Relaxed structures: Ti6ZnSn

Biaxial strain was applied to Ti6ZnSn in the (001) plane. Positive strain is tensile. The atoms and the rest of the lattice relaxed, so that the only stress is the imposed one.

Ti6ZnSn (P4/mmm), -1.5% biaxial strain in the (001) plane, relaxed in r2SCAN (VASP):
{"group": "P4/mmm", "cell": {"a": 5.693, "c": 4.13}, "sites": [["Sn", "1c", 0.5, 0.5, 0], ["Ti", "2f", 0, 0.5, 0], ["Ti", "4k", 0.2441, 0.2441, 0.5], ["Zn", "1a", 0, 0, 0]]}

Ti6ZnSn (P4/mmm), -1.5% biaxial strain in the (001) plane, relaxed in PBEsol (VASP):
{"group": "P4/mmm", "cell": {"a": 5.628, "c": 4.084}, "sites": [["Sn", "1c", 0.5, 0.5, 0], ["Ti", "2f", 0, 0.5, 0], ["Ti", "4k", 0.244, 0.244, 0.5], ["Zn", "1a", 0, 0, 0]]}

Ti6ZnSn (P4/mmm), -0.75% biaxial strain in the (001) plane, relaxed in r2SCAN (VASP):
{"group": "P4/mmm", "cell": {"a": 5.736, "c": 4.097}, "sites": [["Sn", "1c", 0.5, 0.5, 0], ["Ti", "2f", 0, 0.5, 0], ["Ti", "4k", 0.2437, 0.2437, 0.5], ["Zn", "1a", 0, 0, 0]]}

Ti6ZnSn (P4/mmm), -0.75% biaxial strain in the (001) plane, relaxed in PBEsol (VASP):
{"group": "P4/mmm", "cell": {"a": 5.671, "c": 4.049}, "sites": [["Sn", "1c", 0.5, 0.5, 0], ["Ti", "2f", 0, 0.5, 0], ["Ti", "4k", 0.2435, 0.2435, 0.5], ["Zn", "1a", 0, 0, 0]]}

Ti6ZnSn (P4/mmm), +0.75% biaxial strain in the (001) plane, relaxed in r2SCAN (VASP):
{"group": "P4/mmm", "cell": {"a": 5.823, "c": 4.031}, "sites": [["Sn", "1c", 0.5, 0.5, 0], ["Ti", "2f", 0, 0.5, 0], ["Ti", "4k", 0.2428, 0.2428, 0.5], ["Zn", "1a", 0, 0, 0]]}

Ti6ZnSn (P4/mmm), +0.75% biaxial strain in the (001) plane, relaxed in PBEsol (VASP):
{"group": "P4/mmm", "cell": {"a": 5.757, "c": 3.98}, "sites": [["Sn", "1c", 0.5, 0.5, 0], ["Ti", "2f", 0, 0.5, 0], ["Ti", "4k", 0.2427, 0.2427, 0.5], ["Zn", "1a", 0, 0, 0]]}

Ti6ZnSn (P4/mmm), +1.5% biaxial strain in the (001) plane, relaxed in r2SCAN (VASP):
{"group": "P4/mmm", "cell": {"a": 5.866, "c": 3.998}, "sites": [["Sn", "1c", 0.5, 0.5, 0], ["Ti", "2f", 0, 0.5, 0], ["Ti", "4k", 0.2423, 0.2423, 0.5], ["Zn", "1a", 0, 0, 0]]}

Ti6ZnSn (P4/mmm), +1.5% biaxial strain in the (001) plane, relaxed in PBEsol (VASP):
{"group": "P4/mmm", "cell": {"a": 5.8, "c": 3.945}, "sites": [["Sn", "1c", 0.5, 0.5, 0], ["Ti", "2f", 0, 0.5, 0], ["Ti", "4k", 0.2421, 0.2421, 0.5], ["Zn", "1a", 0, 0, 0]]}

Ti6ZnSn (P4/mmm), +1.5% biaxial strain in the (001) plane, other dimensions held, relaxed in r2SCAN (VASP):
{"group": "P4/mmm", "cell": {"a": 5.866, "c": 4.063}, "sites": [["Sn", "1c", 0.5, 0.5, 0], ["Ti", "2f", 0, 0.5, 0], ["Ti", "4k", 0.2429, 0.2429, 0.5], ["Zn", "1a", 0, 0, 0]]}

Ti6ZnSn (P4/mmm), +1.5% biaxial strain in the (001) plane, other dimensions held, relaxed in PBEsol (VASP):
{"group": "P4/mmm", "cell": {"a": 5.8, "c": 4.015}, "sites": [["Sn", "1c", 0.5, 0.5, 0], ["Ti", "2f", 0, 0.5, 0], ["Ti", "4k", 0.2428, 0.2428, 0.5], ["Zn", "1a", 0, 0, 0]]}
